Relaxed structures: Sn4S5Se3

The amount of Ta in Sn4S5Se3 was varied, by putting it in place of one Sn atom (site 2 of 4) in cells of 36 and 12 atoms. In each cell the atoms and the lattice relaxed.

Ta substituting for Sn (site 2 of 4) in Sn4S5Se3 (P3m1), 8.33% Ta, spin-polarized, relaxed in PBE+D3(BJ) (VASP):
{"group": "P31m", "cell": {"a": 6.456, "c": 23.615}, "sites": [["S", "3c", 0, 0.3221, 0.8783], ["S", "3c", 0, 0.3333, 0.3729], ["S", "3c", 0, 0.6664, 0.2535], ["S", "3c", 0, 0.6667, 0.4965], ["S", "3c", 0, 0.6948, 0.9985], ["Se", "1a", 0, 0, 0.123], ["Se", "1a", 0, 0, 0.6186], ["Se", "2b", "1/3", "2/3", 0.1226], ["Se", "2b", "1/3", "2/3", 0.6185], ["Se", "3c", 0, 0.6665, 0.7568], ["Sn", "1a", 0, 0, 0.4345], ["Sn", "2b", "1/3", "2/3", 0.4344], ["Sn", "2b", "1/3", "2/3", 0.9441], ["Sn", "3c", 0, 0.3334, 0.6876], ["Sn", "3c", 0, 0.3336, 0.1913], ["Ta", "1a", 0, 0, 0.928]]}

Ta substituting for Sn (site 2 of 4) in Sn4S5Se3 (P3m1), 25% Ta, spin-polarized, relaxed in PBE+D3(BJ) (VASP):
12
Lattice="-1.8238 3.1588 0 -1.8238 -3.1588 0 0 0 23.7934" pbc="T T T"
S -1.824 -1.053 0.073
Ta 0 0 1.473
S -1.824 1.053 2.873
Se -1.824 -1.053 5.728
Sn -1.824 1.053 7.384
Se 0 0 9.037
S -1.824 -1.053 11.955
Sn 0 0 13.447
S -1.824 1.053 14.929
S -1.824 -1.053 17.794
Sn -1.824 1.053 19.287
Se 0 0 20.936
